Relaxed structures: TiN

A uniaxial stress strained TiN along [110]. Positive strain is tensile. The atoms and the rest of the lattice relaxed, so that the only stress is the imposed one.

TiN (Fm-3m), -0.75% uniaxial strain along [110], relaxed in PBEsol (VASP):
{"group": "Immm", "cell": {"a": 2.952, "b": 2.982, "c": 4.21}, "sites": [["N", "2c", 0, 0, 0.5], ["Ti", "2a", 0, 0, 0]]}

TiN (Fm-3m), +0.75% uniaxial strain along [110], relaxed in PBEsol (VASP):
{"group": "Immm", "cell": {"a": 2.966, "b": 2.997, "c": 4.203}, "sites": [["N", "2c", 0, 0, 0.5], ["Ti", "2a", 0, 0, 0]]}

TiN (Fm-3m), +1.5% uniaxial strain along [110], relaxed in PBEsol (VASP):
{"group": "Immm", "cell": {"a": 2.959, "b": 3.019, "c": 4.199}, "sites": [["N", "2c", 0, 0, 0.5], ["Ti", "2a", 0, 0, 0]]}

TiN (Fm-3m), +1.5% uniaxial strain along [110], other dimensions held, relaxed in PBEsol (VASP):
{"group": "Immm", "cell": {"a": 2.974, "b": 3.019, "c": 4.206}, "sites": [["N", "2c", 0, 0, 0.5], ["Ti", "2a", 0, 0, 0]]}
